Relaxed structures: InAl7P2As6

In InAl7P2As6, every In atom was replaced by Ga or Sb. Each began in the structure of InAl7P2As6, and the atoms and the lattice relaxed within its symmetry.

InAl7P2As6 (Pm), relaxed in PBEsol (VASP):
{"group": "Pm", "cell": {"a": 6.949, "b": 4.019, "c": 13.303, "beta": 100.03}, "sites": [["Al", "1a", 0.2568, 0, 0.7456], ["Al", "1a", 0.502, 0, 0.5061], ["Al", "1a", 0.7482, 0, 0.2526], ["Al", "1b", 0.2549, 0.5, 0.2536], ["Al", "1b", 0.5054, 0.5, 0.9976], ["Al", "1b", 0.7392, 0.5, 0.7473], ["Al", "1b", 0, 0.5, 0.5012], ["As", "1a", 0.065, 0, 0.1956], ["As", "1a", 0.3263, 0, 0.9325], ["As", "1a", 0.811, 0, 0.44], ["As", "1b", 0.0606, 0.5, 0.6889], ["As", "1b", 0.3162, 0.5, 0.4417], ["As", "1b", 0.5639, 0.5, 0.1862], ["In", "1a", 0.9931, 0, 0.9958], ["P", "1a", 0.5637, 0, 0.6873], ["P", "1b", 0.7936, 0.5, 0.9279]]}

GaAl7P2As6 (Pm), relaxed in PBEsol (VASP):
{"group": "Pm", "cell": {"a": 6.887, "b": 3.981, "c": 13.19, "beta": 100.07}, "sites": [["Al", "1a", 0.2563, 0, 0.7481], ["Al", "1a", 0.5022, 0, 0.5065], ["Al", "1a", 0.7495, 0, 0.2505], ["Al", "1b", 0.0003, 0.5, 0.501], ["Al", "1b", 0.25, 0.5, 0.249], ["Al", "1b", 0.506, 0.5, 0.9977], ["Al", "1b", 0.7439, 0.5, 0.7521], ["As", "1a", 0.0602, 0, 0.1847], ["As", "1a", 0.3129, 0, 0.9362], ["As", "1a", 0.8114, 0, 0.4388], ["As", "1b", 0.0611, 0.5, 0.689], ["As", "1b", 0.3147, 0.5, 0.4392], ["As", "1b", 0.5632, 0.5, 0.1861], ["Ga", "1a", 0.9917, 0, 0.995], ["P", "1a", 0.5655, 0, 0.6904], ["P", "1b", 0.8111, 0.5, 0.9356]]}

SbAl7P2As6 (Pm), unstable to distortion according to a learned potential, relaxed in PBEsol (VASP):
{"group": "Pm", "cell": {"a": 6.797, "b": 4.031, "c": 13.512, "beta": 96.27}, "sites": [["Al", "1a", 0.2322, 0, 0.7474], ["Al", "1a", 0.5091, 0, 0.5083], ["Al", "1a", 0.7967, 0, 0.2512], ["Al", "1b", 0.0074, 0.5, 0.4984], ["Al", "1b", 0.3066, 0.5, 0.2646], ["Al", "1b", 0.4707, 0.5, 0.0024], ["Al", "1b", 0.7169, 0.5, 0.7352], ["As", "1a", 0.1346, 0, 0.206], ["As", "1a", 0.2799, 0, 0.936], ["As", "1a", 0.8245, 0, 0.4371], ["As", "1b", 0.0508, 0.5, 0.6837], ["As", "1b", 0.3381, 0.5, 0.4463], ["As", "1b", 0.6131, 0.5, 0.182], ["P", "1a", 0.5462, 0, 0.6848], ["P", "1b", 0.7495, 0.5, 0.9091], ["Sb", "1a", 0.9235, 0, 0.0075]]}

SbAl7P2As6 (Pm), unstable to distortion according to a learned potential, relaxed in r2SCAN (VASP):
{"group": "Pm", "cell": {"a": 6.821, "b": 4.028, "c": 13.548, "beta": 96.48}, "sites": [["Al", "1a", 0.2342, 0, 0.7459], ["Al", "1a", 0.5082, 0, 0.5076], ["Al", "1a", 0.7914, 0, 0.2524], ["Al", "1b", 0.0072, 0.5, 0.4988], ["Al", "1b", 0.3001, 0.5, 0.2652], ["Al", "1b", 0.4764, 0.5, 0.0019], ["Al", "1b", 0.7176, 0.5, 0.7352], ["As", "1a", 0.1278, 0, 0.2092], ["As", "1a", 0.2871, 0, 0.9344], ["As", "1a", 0.8233, 0, 0.438], ["As", "1b", 0.0506, 0.5, 0.684], ["As", "1b", 0.3364, 0.5, 0.4466], ["As", "1b", 0.6062, 0.5, 0.1835], ["P", "1a", 0.547, 0, 0.6838], ["P", "1b", 0.753, 0.5, 0.9084], ["Sb", "1a", 0.9335, 0, 0.0051]]}
